Crystal record: Fe3Co3PtNi5 (Pm)

The starting structure is that of Ni3Fe (Pm-3m), with 1/9 of the Ni replaced by Pt and 1/3 of the Ni replaced by Co in one ordered arrangement.

Method
We optimised the atoms and lattice with plane-wave PBEsol in VASP, keeping the symmetry. For comparison we relaxed it with the machine-learned potential PET-OMat-S.

Computing times, on virtual CPUs of a shared server
Method | k-points | One run
PBEsol (VASP) | 7×9×4 | 2.6 min on 12 CPUs
PET-OMat-S | n/a | under 1 s on 1 CPU
One run is the wall time to compute the 12-atom cell from scratch, at fixed geometry with those k-points, plus any analysis of its bands, orbitals and charges, which differs between methods.

The density of states is a broadened average over interpolated bands, and can be 20% or more from the value at the Fermi level itself. The spins were started parallel, and another order may lie lower. The k-mesh alone can make changes of about 3% in the density of states, so its trend here is hardly resolved.

Structure
The crystal is monoclinic (Pm). Its primitive cell in extended XYZ format, in Å:
12
Lattice="-1.5327 0 -4.7716 0 3.5132 0 7.8913 0 0.0036" pbc="T T T"
Fe -1.441 0 -4.726
Fe 4.663 0 -1.636
Fe 1.596 0 -3.166
Co -0.715 0 -2.449
Co 0.063 1.757 -3.966
Co 3.157 1.757 -2.384
Ni 5.542 1.757 -3.19
Ni 3.926 0 -3.933
Ni 2.369 1.757 -4.757
Ni 2.384 0 -0.785
Ni 0.86 1.757 -1.585
Pt 6.325 1.757 -0.805

Stability
At 0 K, PET-OMat-S finds no imaginary vibration in a supercell of 48 atoms.

Properties
Property | PBEsol | PET-OMat-S
Formation energy (eV/atom) | −0.076 | −0.089
Spin moment per atom (μB) | 1.36 | n/a
Volume per atom (Å³) | 11.02 | 11.49
Bulk modulus (GPa) | n/a | 176
Density of states within 0.4 eV of E_F (states/eV per atom) | 0.83 | n/a

It has no band gap in PBEsol, and the states at the Fermi level are mainly Ni d and Co d.